Computed properties of Hf2ScPt2Ag3 (Amm2)

Hf2ScPt2Ag3 was built from Sc3Pt2Ag3 (P-62m) by replacing 66.7% of the Sc by Hf in an ordered pattern.

How was it computed?
Our DFT code relaxed the cell in r2SCAN, with our DFT code's soft PAW datasets, plane waves to 500 eV, Gaussian smearing of 0.1 eV. A copy was also relaxed with PBEsol (our DFT code) and the machine-learned potential MACE-MPA-0.

Computing times, on virtual CPUs of a shared AMD EPYC server
Method | k-points | One run
r2SCAN (our DFT code) | 6×6×11 | 2.6 min on 1 CPU
PBEsol (our DFT code) | 6×6×11 | 2 min on 1 CPU
r2SCAN-L (VASP) | 6×6×11 | not given
MACE-MPA-0 | n/a | under 1 s on 1 CPU
One run is the wall time to compute the 8-atom cell from scratch, at fixed geometry with those k-points, plus any analysis of its bands, orbitals and charges, which differs between methods.

The density of states is a broadened average over interpolated bands, and can be 20% or more from the value at the Fermi level itself.

Where are the atoms?
The crystal is orthorhombic (Amm2). Its primitive cell in POSCAR format:
Hf2ScPt2Ag3
1.0
7.3258 0.0138 0
-3.651 6.3237 0
0 0 3.2599
Sc Hf Ag Pt
1 2 3 2
Direct
0 0.581 0
0.5818 0.0003 0
0.4182 0.4186 0
0 0.2243 0.5
0.2246 0.0006 0.5
0.7754 0.776 0.5
0.6639 0.3315 0.5
0.3361 0.6676 0.5

What is known of its stability?
At 0 K, PBEsol finds no imaginary vibration at the zone centre, though MACE-MPA-0 finds it unstable, with imaginary vibration in a supercell of 32 atoms (down to 51i cm⁻¹). Its r2SCAN energy of mixing from Sc3Pt2Ag3 and Hf3Pt2Ag3 in the P-62m structure is −7 meV/atom.

What does the calculation predict?
Property | Method and value
Formation energy (eV/atom) | r2SCAN gives −0.632, PBEsol gives −0.598, MACE-MPA-0 gives −0.610
Volume per atom (Å³) | r2SCAN gives 18.90, PBEsol gives 18.43, MACE-MPA-0 gives 19.33
Bulk modulus (GPa) | r2SCAN gives 127, PBEsol gives 132, MACE-MPA-0 gives 100
Density of states within 0.4 eV of E_F (states/eV per atom) | r2SCAN gives 0.48, PBEsol gives 0.54
Shear modulus (GPa) | r2SCAN gives 53, PBEsol gives 55, MACE-MPA-0 gives 38

It has no band gap in r2SCAN.